Sb4S4I3Cl (Cm)

This crystal was modelled from SbSeCl (R-3m) by replacing 75% of the Cl by I in an ordered pattern, then replacing Se by S.

The geometry is from r2SCAN+D3(BJ) (our DFT code, 500 eV cutoff) under symmetry constraints. Single-point runs followed with G0W0@r2SCAN (VASP).

Computing times, on virtual CPUs of a shared Intel Xeon server
Method | k-points | One run
r2SCAN+D3(BJ) (our DFT code) | 6×4×6 | 2.2 min on 4 CPUs
MGGAC (VASP) | 6×4×6 | not given
r2SCAN+rVV10+SOC (our DFT code) | 6×4×6 | 3.2 min on 6 CPUs
CAM-B3LYP (VASP) | 3×2×3 | not given
HSE06+D3(BJ) (VASP) | 3×2×3 | not given
G0W0@r2SCAN (VASP) | 3×2×3 | not given
evGW0@r2SCAN (VASP) | 2×2×2 | not given
One run is the wall time to compute the 12-atom cell from scratch, at fixed geometry with those k-points, plus any analysis of its bands, orbitals and charges, which differs between methods.

The G0W0@r2SCAN gap is rough, as its basis and k-mesh aren't fully converged. Spin-orbit coupling is left out of the properties listed below, though the crystal holds I and Sb. The formation energy's elemental references include the I2 molecule and the S8 molecule.

The crystal is monoclinic (Cm). Its primitive cell in extended XYZ format, in Å:
12
Lattice="2.0042 -3.4713 0 5.9999 3.464 0.0083 -1.9895 1.1656 13.0643" pbc="T T T"
I -0.004 -0.002 8.193
I 4.02 0.007 8.23
I 2.071 1.196 4.95
Cl 5.934 1.112 4.501
S 4.038 2.332 1.448
S 1.97 -1.177 1.437
S 2.013 -1.152 11.701
S 4.001 2.31 11.686
Sb -0.009 -0.005 2.747
Sb 4.033 0.014 2.819
Sb 6.012 1.157 10.352
Sb 2.009 1.16 10.371

At 0 K, r2SCAN+D3(BJ) finds no imaginary vibration at the zone centre.

Property | r2SCAN+D3(BJ) | G0W0@r2SCAN
Band gap (eV) | 1.26 | 1.66
Formation energy (eV/atom) | −0.484 | n/a
Volume per atom (Å³) | 30.24 | n/a

In r2SCAN+D3(BJ) the valence edge is mainly S p; the conduction edge is mainly Sb p. The self-consistent evGW0@r2SCAN in the program VASP gives a band gap of 1.61 eV. CAM-B3LYP typically makes a semiconductor's gap 2.5 eV too wide. The hybrid CAM-B3LYP in the program VASP disagrees on the band gap, giving 4.98 eV.